Relaxed structures: AuCuCd2Pb2

In AuCuCd2Pb2, every Cu atom was replaced by Ni, Ag or Pt. Each began in the structure of AuCuCd2Pb2, and the atoms and the lattice relaxed within its symmetry.

AuCuCd2Pb2 (F222), relaxed in PBE (Quantum ESPRESSO) (doubtful: the k-mesh, or the interpolation on it, may be too coarse):
{"group": "F222", "cell": {"a": 5.36, "b": 10.109, "c": 10.2}, "sites": [["Au", "4a", 0, 0, 0], ["Cd", "8h", 0.25, 0.25, 0.0853], ["Cu", "4b", 0, 0, 0.5], ["Pb", "8i", 0.25, 0.0945, 0.75]]}
